Relaxed structures from a DFT study of interstitial Cr in LiNbO3 (R3c)

They can include metastable forms and reference structures, such as a clean host or a free molecule. Learned potentials proposed many of the starting structures, and made any amorphous part.

A periodic cell (CrLi16Nb16O48, charge +3, net moment 3 μB), relaxed in HSE06:
81
Lattice="-5.1376 -8.8986 0 -10.2753 0 0 -5.1376 -2.9662 -9.2559" pbc="T T T"
Li -7.682 -7.407 -9.192
Li -10.273 -2.933 -8.809
Nb -17.949 -10.384 -8.507
Nb -12.813 -10.365 -8.455
Nb -15.354 -5.916 -8.526
Nb -10.247 -5.882 -8.511
O -9.311 -10.598 -7.661
O -17.315 -8.841 -7.687
O -14.354 -7.228 -7.653
O -9.226 -7.192 -7.671
O -11.878 -6.117 -7.654
O -6.718 -6.135 -7.662
O -6.686 -2.804 -7.658
O -14.446 -10.572 -7.6
O -12.154 -8.847 -7.648
O -14.738 -4.393 -7.634
O -9.623 -4.368 -7.61
O -11.802 -2.762 -7.581
Li -10.191 -8.87 -7.104
Li -15.402 -8.86 -6.976
Li -7.701 -4.455 -6.957
Li -12.79 -4.429 -6.975
Nb -12.816 -7.375 -6.228
Nb -7.642 -7.37 -6.238
Nb -5.092 -3.016 -6.233
Nb -10.257 -2.942 -6.124
O -10.894 -10.339 -5.369
O -8.661 -8.73 -5.403
O -16.296 -7.623 -5.357
O -8.291 -5.876 -5.352
O -16.021 -10.327 -5.263
O -13.797 -8.685 -5.324
O -11.161 -7.579 -5.344
O -13.438 -5.864 -5.323
O -11.25 -4.269 -5.278
O -6.096 -4.27 -5.309
O -13.754 -3.177 -5.312
O -8.605 -3.169 -5.28
Li -17.954 -10.357 -4.684
Li -15.381 -5.943 -4.674
Li -10.207 -5.91 -4.679
Li -12.824 -10.371 -4.622
Nb -10.234 -8.939 -4.123
Nb -15.341 -8.836 -3.913
Nb -12.826 -4.45 -3.93
Nb -7.693 -4.423 -3.901
O -11.767 -9.097 -3.005
O -6.757 -8.954 -2.987
O -9.504 -7.442 -2.982
O -14.732 -7.327 -3.038
O -11.816 -5.756 -3
O -6.767 -5.848 -2.986
O -9.321 -4.673 -3.03
O -4.195 -4.651 -3.023
O -12.187 -2.891 -3.034
O -7.041 -2.94 -2.997
O -9.206 -1.247 -3.015
O -4.105 -1.248 -3.034
Li -12.821 -7.451 -2.355
Li -5.121 -2.92 -2.362
Li -10.19 -2.931 -2.348
Cr -7.69 -7.405 -2.109
Li -10.241 -8.912 -1.643
Nb -10.322 -5.904 -1.625
Nb -5.051 -5.848 -1.607
Nb -2.498 -1.563 -1.64
Nb -7.674 -1.457 -1.582
O -8.35 -8.79 -0.824
O -6.182 -7.242 -0.806
O -8.565 -6.184 -0.804
O -13.43 -8.831 -0.716
O -11.178 -7.31 -0.72
O -13.761 -6.137 -0.691
O -10.862 -4.424 -0.685
O -5.727 -4.372 -0.715
O -8.665 -2.77 -0.709
O -3.525 -2.749 -0.7
O -11.166 -1.69 -0.72
O -5.987 -1.584 -0.715
Li -15.378 -8.874 -0.073
Li -7.666 -4.437 -0.06

A periodic cell (CrLi16Nb16O48, charge +5, net moment 1 μB), relaxed in DD-RSH-CAM:
81
Lattice="-5.1376 -8.8986 0 -10.2753 0 0 -5.1376 -2.9662 -9.2559" pbc="T T T"
Nb -12.979 -10.255 -8.613
Nb -10.307 -6.036 -8.562
Nb -18.061 -10.342 -8.545
Nb -15.379 -5.885 -8.432
O -14.556 -10.552 -7.658
O -9.416 -10.623 -7.687
O -17.433 -8.844 -7.658
O -11.929 -2.774 -7.672
O -12.291 -8.861 -7.63
O -14.428 -7.203 -7.565
O -9.321 -7.234 -7.589
O -11.927 -6.204 -7.633
O -6.788 -6.152 -7.595
O -9.722 -4.414 -7.643
O -6.839 -2.773 -7.638
O -14.795 -4.401 -7.505
Li -10.332 -8.904 -7.052
Li -12.829 -4.509 -7.116
Li -15.488 -8.879 -7.012
Li -7.816 -4.501 -6.944
Nb -10.325 -3.031 -6.456
Nb -5.451 -2.882 -6.418
Nb -7.63 -7.334 -6.264
Nb -12.838 -7.388 -6.235
O -10.903 -10.308 -5.369
O -16.235 -10.357 -5.251
O -13.864 -8.714 -5.314
O -11.2 -7.659 -5.341
O -16.354 -7.62 -5.335
O -8.344 -5.925 -5.32
O -13.431 -5.845 -5.327
O -6.235 -4.174 -5.332
O -11.387 -4.146 -5.329
O -8.843 -3.166 -5.307
O -8.515 -8.898 -5.226
O -13.737 -2.838 -5.192
Li -10.231 -5.909 -4.705
Li -5.207 -5.839 -4.656
Li -7.737 -1.54 -4.649
Cr -7.693 -10.242 -4.388
Nb -15.287 -8.87 -3.976
Nb -10.375 -8.827 -3.916
Nb -12.853 -4.555 -3.896
Nb -7.741 -4.425 -3.886
Li -10.318 -2.948 -3.948
O -6.844 -9.2 -3.138
O -4.215 -4.64 -3.074
O -12.212 -2.824 -3.131
O -4.051 -1.315 -3.138
O -11.903 -9.138 -2.998
O -14.866 -7.397 -2.982
O -9.699 -7.371 -3.028
O -11.875 -5.741 -2.958
O -6.742 -5.706 -3.006
O -9.427 -4.582 -3.043
O -7.153 -2.906 -3.015
O -9.357 -1.354 -3.028
Li -7.755 -7.406 -2.434
Li -5.18 -2.967 -2.403
Li -12.881 -7.442 -2.2
Li -10.253 -2.935 -1.844
Nb -10.336 -5.885 -1.574
Nb -5.194 -5.945 -1.594
Nb -7.715 -1.488 -1.561
Nb -2.598 -1.49 -1.471
O -13.47 -8.843 -0.752
O -8.381 -8.855 -0.712
O -11.319 -7.173 -0.708
O -6.206 -7.204 -0.7
O -13.845 -6.165 -0.719
O -8.67 -6.124 -0.697
O -10.89 -4.382 -0.657
O -5.772 -4.394 -0.69
O -3.585 -2.8 -0.67
O -6.117 -1.719 -0.696
O -8.768 -2.739 -0.613
O -11.239 -1.681 -0.639
Li -10.377 -8.893 -0.201
Li -15.403 -8.83 -0.2
Li -7.741 -4.391 -0.05
Li -12.828 -4.479 -0.031

A periodic cell (CrLi16Nb16O48, charge +3, net moment 3 μB), relaxed in DD-RSH-CAM:
81
Lattice="-5.1376 -8.8986 0 -10.2753 0 0 -5.1376 -2.9662 -9.2559" pbc="T T T"
Li -7.683 -7.409 -9.187
Li -10.279 -2.932 -8.799
Nb -17.956 -10.383 -8.505
Nb -12.809 -10.361 -8.453
Nb -15.353 -5.916 -8.528
Nb -10.246 -5.888 -8.511
O -9.297 -10.613 -7.656
O -17.335 -8.846 -7.688
O -9.22 -7.174 -7.67
O -6.705 -6.154 -7.661
O -11.864 -6.131 -7.651
O -6.68 -2.783 -7.657
O -14.434 -10.589 -7.606
O -12.175 -8.851 -7.646
O -14.345 -7.203 -7.647
O -14.762 -4.395 -7.628
O -9.646 -4.371 -7.613
O -11.794 -2.744 -7.583
Li -10.189 -8.87 -7.106
Li -15.403 -8.858 -6.979
Li -7.705 -4.455 -6.962
Li -12.789 -4.428 -6.982
Nb -12.811 -7.377 -6.226
Nb -7.645 -7.374 -6.242
Nb -5.094 -3.011 -6.23
Nb -10.257 -2.941 -6.124
O -10.868 -10.338 -5.356
O -8.668 -8.708 -5.393
O -16.311 -7.636 -5.356
O -8.272 -5.883 -5.352
O -16 -10.332 -5.262
O -13.807 -8.663 -5.324
O -11.173 -7.599 -5.335
O -13.414 -5.866 -5.318
O -6.104 -4.251 -5.31
O -11.258 -4.248 -5.274
O -13.768 -3.196 -5.31
O -8.621 -3.186 -5.28
Li -17.95 -10.357 -4.693
Li -15.382 -5.944 -4.681
Li -10.208 -5.909 -4.689
Li -12.828 -10.373 -4.627
Nb -10.229 -8.94 -4.118
Nb -15.343 -8.836 -3.913
Nb -12.822 -4.449 -3.93
Nb -7.699 -4.424 -3.9
O -11.749 -9.107 -3
O -6.748 -8.956 -2.985
O -9.508 -7.451 -2.974
O -14.751 -7.33 -3.038
O -6.768 -5.837 -2.985
O -11.807 -5.735 -2.997
O -9.311 -4.688 -3.03
O -4.181 -4.669 -3.021
O -12.212 -2.893 -3.033
O -7.064 -2.946 -2.997
O -9.199 -1.224 -3.015
O -4.102 -1.233 -3.031
Li -12.822 -7.452 -2.362
Li -10.185 -2.93 -2.351
Li -5.127 -2.92 -2.37
Cr -7.685 -7.403 -2.114
Li -10.239 -8.914 -1.636
Nb -10.322 -5.903 -1.626
Nb -5.048 -5.845 -1.606
Nb -2.497 -1.569 -1.641
Nb -7.676 -1.456 -1.583
O -8.326 -8.79 -0.838
O -6.191 -7.222 -0.814
O -8.576 -6.204 -0.813
O -13.411 -8.836 -0.713
O -11.185 -7.293 -0.724
O -13.777 -6.153 -0.69
O -10.836 -4.433 -0.681
O -5.707 -4.377 -0.718
O -8.67 -2.748 -0.705
O -3.53 -2.727 -0.699
O -11.181 -1.708 -0.721
O -5.999 -1.598 -0.718
Li -15.379 -8.874 -0.078
Li -7.664 -4.435 -0.066

A periodic cell (CrLi16Nb16O48, charge +5, atomic moments summing to 0.9 μB), relaxed in r2SCAN:
81
Lattice="-5.1376 -8.8986 0 -10.2753 0 0 -5.1376 -2.9662 -9.2559" pbc="T T T"
Li -7.675 -7.424 -9.135
Li -10.284 -2.935 -8.812
Nb -17.965 -10.38 -8.507
Nb -15.357 -5.935 -8.542
Nb -10.229 -5.874 -8.521
Nb -12.822 -10.374 -8.433
O -9.357 -10.577 -7.658
O -17.279 -8.82 -7.687
O -12.102 -8.829 -7.657
O -9.241 -7.232 -7.66
O -11.932 -6.063 -7.655
O -6.753 -6.103 -7.664
O -14.675 -4.379 -7.65
O -6.704 -2.876 -7.658
O -14.496 -10.532 -7.584
O -14.364 -7.282 -7.646
O -9.589 -4.349 -7.604
O -11.808 -2.804 -7.561
Li -10.177 -8.878 -7.126
Li -15.416 -8.84 -7.047
Li -7.719 -4.474 -6.961
Li -12.794 -4.406 -6.944
Nb -12.739 -7.305 -6.296
Nb -5.094 -3.081 -6.276
Nb -7.647 -7.368 -6.234
Nb -10.311 -2.917 -6.132
O -10.96 -10.355 -5.374
O -8.641 -8.782 -5.397
O -16.248 -7.597 -5.353
O -8.344 -5.85 -5.353
O -13.723 -8.758 -5.327
O -11.104 -7.533 -5.336
O -13.475 -5.863 -5.318
O -11.245 -4.314 -5.272
O -6.084 -4.348 -5.288
O -13.73 -3.17 -5.312
O -8.578 -3.117 -5.285
O -16.103 -10.308 -5.198
Li -17.997 -10.399 -4.694
Li -15.356 -5.945 -4.687
Li -10.206 -5.906 -4.655
Li -7.655 -1.502 -4.59
Nb -10.267 -9.014 -4.188
Nb -15.157 -8.822 -4.059
Nb -7.753 -4.354 -3.962
Nb -12.83 -4.443 -3.919
O -11.775 -9.052 -2.995
O -9.333 -7.4 -2.951
O -14.733 -7.308 -3.025
O -11.811 -5.818 -3.007
O -9.353 -4.63 -3.004
O -4.259 -4.633 -3.034
O -12.152 -2.855 -3.037
O -6.993 -2.919 -3.004
O -9.21 -1.283 -3.007
O -4.076 -1.268 -3.029
O -6.882 -8.712 -2.93
O -6.895 -5.98 -2.941
Li -5.139 -2.928 -2.351
Li -12.809 -7.455 -2.313
Li -10.201 -2.9 -2.323
Cr -7.663 -7.42 -2.182
Li -10.225 -8.893 -1.645
Nb -10.341 -5.893 -1.619
Nb -5.037 -5.84 -1.59
Nb -2.527 -1.595 -1.599
Nb -7.668 -1.467 -1.567
O -8.383 -8.769 -0.822
O -6.218 -7.272 -0.824
O -8.516 -6.225 -0.823
O -13.466 -8.811 -0.714
O -11.162 -7.356 -0.713
O -13.717 -6.098 -0.68
O -10.919 -4.4 -0.675
O -5.788 -4.351 -0.717
O -8.654 -2.831 -0.708
O -3.508 -2.846 -0.675
O -11.129 -1.64 -0.739
O -5.93 -1.554 -0.715
Li -15.375 -8.876 -0.081
Li -7.667 -4.461 -0.08
